Relaxed structures: Ga2NAs

Shear strain was applied to Ga2NAs between [110] and [001]. The strain is the decrease of the right angle between them, in hundredths of a radian. Indices refer to the conventional cell of the ordered crystal (P-4m2). Only the atoms relaxed in the strained cells.

Ga2NAs (P-4m2), relaxed in r2SCAN (our DFT code):
{"group": "P-4m2", "cell": {"a": 3.632, "c": 9.887}, "sites": [["As", "2g", 0, 0.5, 0.653], ["Ga", "1a", 0, 0, 0], ["Ga", "1d", 0, 0, 0.5], ["Ga", "2f", 0.5, 0.5, 0.1925], ["N", "2g", 0, 0.5, 0.0919]]}

Ga2NAs (P-4m2), relaxed in optPBE-vdW (VASP):
{"group": "P-4m2", "cell": {"a": 3.684, "c": 10.127}, "sites": [["As", "2g", 0, 0.5, 0.6526], ["Ga", "1a", 0, 0, 0], ["Ga", "1d", 0, 0, 0.5], ["Ga", "2f", 0.5, 0.5, 0.1934], ["N", "2g", 0, 0.5, 0.0927]]}

Ga2NAs (P-4m2), +1.5% shear strain between [110] and [001], relaxed in r2SCAN (our DFT code):
{"group": "C2", "cell": {"a": 5.136, "b": 5.136, "c": 9.886, "beta": 90.86}, "sites": [["As", "4c", 0.2478, 0.2522, 0.653], ["Ga", "2a", 0, 0.9995, 0], ["Ga", "2b", 0, 0.9972, 0.5], ["Ga", "4c", 0.0024, 0.4994, 0.1924], ["N", "4c", 0.249, 0.7501, 0.9081]]}

Ga2NAs (P-4m2), +1.5% shear strain between [110] and [001], relaxed in PBEsol (our DFT code):
{"group": "C2", "cell": {"a": 5.13, "b": 5.13, "c": 9.89, "beta": 90.86}, "sites": [["As", "4c", 0.2473, 0.2522, 0.6533], ["Ga", "2a", 0, 0.9996, 0], ["Ga", "2b", 0, 0.9966, 0.5], ["Ga", "4c", 0.0028, 0.4995, 0.1915], ["N", "4c", 0.2489, 0.7502, 0.9084]]}

Ga2NAs (P-4m2), +1.5% shear strain between [110] and [001], relaxed in HSE06 (VASP):
{"group": "C2", "cell": {"a": 5.136, "b": 5.136, "c": 9.909, "beta": 90.86}, "sites": [["As", "4c", 0.2482, 0.2519, 0.6532], ["Ga", "2a", 0, 0.9997, 0], ["Ga", "2b", 0, 0.9972, 0.5], ["Ga", "4c", 0.0021, 0.4993, 0.1921], ["N", "4c", 0.2492, 0.7503, 0.9081]]}

Ga2NAs (P-4m2), +3% shear strain between [110] and [001], relaxed in r2SCAN (our DFT code):
{"group": "C2", "cell": {"a": 5.137, "b": 5.136, "c": 9.886, "beta": 91.72}, "sites": [["As", "4c", 0.2457, 0.2543, 0.653], ["Ga", "2a", 0, 0.9991, 0], ["Ga", "2b", 0, 0.9943, 0.5], ["Ga", "4c", 0.0049, 0.4988, 0.1923], ["N", "4c", 0.248, 0.7502, 0.9082]]}

Ga2NAs (P-4m2), +3% shear strain between [110] and [001], relaxed in PBEsol (our DFT code):
{"group": "C2", "cell": {"a": 5.13, "b": 5.13, "c": 9.89, "beta": 91.72}, "sites": [["As", "4c", 0.2444, 0.2544, 0.6532], ["Ga", "2a", 0, 0.9992, 0], ["Ga", "2b", 0, 0.9928, 0.5], ["Ga", "4c", 0.0057, 0.4992, 0.1915], ["N", "4c", 0.2478, 0.7504, 0.9084]]}

Ga2NAs (P-4m2), +3% shear strain between [110] and [001], relaxed in HSE06 (VASP):
{"group": "C2", "cell": {"a": 5.137, "b": 5.136, "c": 9.91, "beta": 91.72}, "sites": [["As", "4c", 0.2461, 0.2539, 0.6532], ["Ga", "2a", 0, 0.9993, 0], ["Ga", "2b", 0, 0.9944, 0.5], ["Ga", "4c", 0.0044, 0.4987, 0.1921], ["N", "4c", 0.2482, 0.7505, 0.9081]]}

Ga2NAs (P-4m2), +4.5% shear strain between [110] and [001], relaxed in r2SCAN (our DFT code):
{"group": "C2", "cell": {"a": 5.138, "b": 5.136, "c": 9.888, "beta": 92.58}, "sites": [["As", "4c", 0.2435, 0.2564, 0.6529], ["Ga", "2a", 0, 0.9986, 0], ["Ga", "2b", 0, 0.9915, 0.5], ["Ga", "4c", 0.0073, 0.4982, 0.1924], ["N", "4c", 0.247, 0.7503, 0.9082]]}

Ga2NAs (P-4m2), +4.5% shear strain between [110] and [001], relaxed in PBEsol (our DFT code):
{"group": "C2", "cell": {"a": 5.131, "b": 5.13, "c": 9.892, "beta": 92.58}, "sites": [["As", "4c", 0.242, 0.2567, 0.6531], ["Ga", "2a", 0, 0.9987, 0], ["Ga", "2b", 0, 0.9897, 0.5], ["Ga", "4c", 0.0084, 0.4986, 0.1915], ["N", "4c", 0.2467, 0.7505, 0.9084]]}

Ga2NAs (P-4m2), +4.5% shear strain between [110] and [001], relaxed in optPBE-vdW (VASP):
{"group": "C2", "cell": {"a": 5.212, "b": 5.21, "c": 10.131, "beta": 92.58}, "sites": [["As", "4c", 0.2428, 0.2564, 0.6525], ["Ga", "2a", 0, 0.9989, 0], ["Ga", "2b", 0, 0.9909, 0.5], ["Ga", "4c", 0.0078, 0.4987, 0.1932], ["N", "4c", 0.2468, 0.75, 0.9075]]}

Ga2NAs (P-4m2), +4.5% shear strain between [110] and [001], relaxed in HSE06 (VASP):
{"group": "C2", "cell": {"a": 5.138, "b": 5.136, "c": 9.911, "beta": 92.58}, "sites": [["As", "4c", 0.2438, 0.256, 0.6531], ["Ga", "2a", 0, 0.9989, 0], ["Ga", "2b", 0, 0.9913, 0.5], ["Ga", "4c", 0.0069, 0.4982, 0.1922], ["N", "4c", 0.2472, 0.7507, 0.9081]]}
